Computed properties of BaSrInBiSe6 (F-43m)

BaSrInBiSe6 was modelled from BaSrCrBiO6 (F-43m) by replacing O by Se, then replacing Cr by In.

Structure relaxed by PBE in the program VASP. Relaxed separately: the machine-learned potential MACE-MPA-0.

Computing times, on virtual CPUs of a shared server
Method | k-points | One run
PBE (VASP) | 5×5×5 | 3.1 min on 1 CPU
SCAN (VASP) | 5×5×5 | 7.4 min on 1 CPU
MACE-MPA-0 | n/a | under 1 s on 1 CPU
One run is the wall time to compute the 10-atom cell from scratch, at fixed geometry with those k-points, plus any analysis of its bands, orbitals and charges, which differs between methods.

A machine-learned potential finds that this structure, once disturbed, distorts and gains at least 278 meV per atom. The density of states is a broadened average over interpolated bands, and can be 20% or more from the value at the Fermi level itself.

Property | PBE | MACE-MPA-0
Formation energy (eV/atom) | −0.706 | −0.726
Volume per atom (Å³) | 31.87 | 32.24
Density of states at E_F (states/eV per atom) | 0.69 | n/a

It has no band gap in PBE, and the states at the Fermi level are mainly Se p.

At 0 K, MACE-MPA-0 finds it unstable, with imaginary vibration at the zone centre (down to 76i cm⁻¹).

data_BaSrInBiSe6
_symmetry_space_group_name_H-M 'F-43m'
_symmetry_Int_Tables_number 216
_cell_length_a 10.843
_cell_length_b 10.843
_cell_length_c 10.843
_cell_angle_alpha 90
_cell_angle_beta 90
_cell_angle_gamma 90
loop_
_atom_site_label
_atom_site_fract_x
_atom_site_fract_y
_atom_site_fract_z
Se1 0 0 0.2544
In1 0 0 0.5
Sr1 0.25 0.25 0.75
Ba1 0.25 0.25 0.25
Bi1 0 0 0